CdHg3STe3 (Pmm2)

CdHg3STe3 was derived from CdZn3STe3 (Pmm2; itself made from ZnTe by substitution) by replacing Zn by Hg.

How was it computed?
PBE: plane-wave DFT (VASP), gave the structure
PET-MAD-S 1.6: machine-learned potential, relaxed for itself

Computing times, on virtual CPUs of a shared server
Method | k-points | One run
PBE (VASP) | 6×3×4 | 1.8 min on 1 CPU
r2SCAN+rVV10 (VASP) | 6×3×4 | 16 min on 2 CPUs
HSE03 (VASP) | 3×2×3 | 3.9 min on 4 CPUs
PET-MAD-S 1.6 | n/a | under 1 s on 1 CPU
One run is the wall time to compute the 8-atom cell from scratch, at fixed geometry with those k-points, plus any analysis of its bands, orbitals and charges, which differs between methods.

The formation energy's elemental references include the S8 molecule.

What does the calculation predict?
Property | Method and value
Formation energy (eV/atom) | PBE gives −0.209, PET-MAD-S 1.6 gives −0.291
Volume per atom (Å³) | PBE gives 34.08, PET-MAD-S 1.6 gives 32.87
Bulk modulus (GPa) | PET-MAD-S 1.6 gives 42

It has no band gap in PBE.

What is known of its stability?
At 0 K, PET-MAD-S 1.6 finds no imaginary vibration in a supercell of 32 atoms.

Where are the atoms?
The crystal is orthorhombic (Pmm2). Its primitive cell in fractional coordinates:
a, b, c = 4.591, 9.202, 6.454 Å; α, β, γ = 90°, 90°, 90°
S 0 0 0.2502
Hg 0 0.768 0.4865
Hg 0 0.232 0.4865
Hg 0.5 0 0.0346
Cd 0.5 0.5 0.989
Te 0.5 0.7598 0.7513
Te 0 0.5 0.2506
Te 0.5 0.2402 0.7513

Cd has 4 Te at 2.84 to 2.85 Å.